Monoclinic PdPt3S3Te from first principles

The starting structure is that of PtS (P4_2/mmc), with 1/4 of the Pt replaced by Pd and 1/4 of the S replaced by Te in one ordered arrangement.

Structure relaxed by PBEsol in a DFT program. Relaxed separately: the machine-learned potential PET-OMat-S.

Computing times, on virtual CPUs of a shared Intel Xeon (Granite Rapids) server
Method | k-points | One run
PBEsol | 4×7×4 | 57 s on 2 CPUs
r2SCAN | 4×7×4 | 85 s on 1 CPU
HSE06 | 2×4×2 | 3.6 min on 1 CPU
PET-OMat-S | n/a | under 1 s on 1 CPU
One run is the wall time to compute the 8-atom cell from scratch, at fixed geometry with those k-points, plus any analysis of its bands, orbitals and charges, which differs between methods.

The formation energy's elemental references include the S8 molecule.

{"space_group": "Pm (No. 6)", "abc_angstrom": [6.278, 3.59, 7.147], "angles": [90, 90.51, 90], "sites": [["S", "1a", 0.2766, 0, 0], ["S", "1a", 0.7597, 0, 0.9991], ["S", "1a", 0.2272, 0, 0.5045], ["Pd", "1a", 0.0102, 0, 0.2396], ["Te", "1a", 0.7391, 0, 0.4976], ["Pt", "1b", 0.5183, 0.5, 0.9972], ["Pt", "1a", 0.0095, 0, 0.7633], ["Pt", "1b", 0.4594, 0.5, 0.4987]]}

Property | PBEsol | PET-OMat-S
Formation energy (eV/atom) | −0.333 | −0.337
Bulk modulus (GPa) | 121 | 100
Shear modulus (GPa) | 22 | 21

At 0 K, PBEsol finds no imaginary vibration at the zone centre.